Computed properties of Y2Ni2Al3Ga (Cm)

This crystal was built from YNiGa2 (Cmcm) by replacing 75% of the Ga by Al in an ordered pattern.

We optimised the atoms and lattice with plane-wave r2SCAN, keeping the symmetry. For comparison we relaxed it with the hybrid HSE06 and PBEsol.

Computing times, on virtual CPUs of a shared AMD EPYC server
Method | k-points | One run
r2SCAN | 9×9×5 | 2 min on 1 CPU
PBEsol | 9×9×5 | 91 s on 1 CPU
r2SCAN+rVV10 | 9×9×5 | 69 s on 1 CPU
HSE06 | 7×7×4 | 77 s on 4 CPUs
One run is the wall time to compute the 8-atom cell from scratch, at fixed geometry with those k-points, plus any analysis of its bands, orbitals and charges, which differs between methods.

The properties listed below are for a state with no moment on Ni. HSE06 tends to make a metal's bands too wide and its moments too large, so a GGA is often nearer to measurement. The density of states is a broadened average over interpolated bands, and can be 20% or more from the value at the Fermi level itself.

data_Y2Ni2Al3Ga
_symmetry_space_group_name_H-M 'Cm'
_symmetry_Int_Tables_number 8
_cell_length_a 10.299
_cell_length_b 4.022
_cell_length_c 6.789
_cell_angle_alpha 90
_cell_angle_beta 90.17
_cell_angle_gamma 90
loop_
_atom_site_label
_atom_site_fract_x
_atom_site_fract_y
_atom_site_fract_z
Ni1 0.7859 0 0.7518
Ni2 0.2174 0 0.2505
Al1 0.3388 0 0.9448
Ga1 0.655 0 0.0543
Al2 0.6614 0 0.4425
Al3 0.3399 0 0.5556
Y1 0.0617 0 0.7518
Y2 0.9399 0 0.2488

Property | Method and value
Formation energy (eV/atom) | r2SCAN gives −0.696, HSE06 gives −0.727, PBEsol gives −0.673
Volume per atom (Å³) | r2SCAN gives 17.58, HSE06 gives 17.56, PBEsol gives 17.19
Bulk modulus (GPa) | r2SCAN gives 97, HSE06 gives 96, PBEsol gives 99
Density of states within 0.4 eV of E_F (states/eV per atom) | r2SCAN gives 0.40, HSE06 gives 0.34, PBEsol gives 0.46
Shear modulus (GPa) | r2SCAN gives 62, HSE06 gives 61, PBEsol gives 58
Debye temperature from elasticity (K) | r2SCAN gives 435, HSE06 gives 432, PBEsol gives 422

It has no band gap in r2SCAN, and the states at the Fermi level are mainly Y d and Al p. It has none in HSE06 either.

At 0 K, PBEsol finds no imaginary vibration at the zone centre.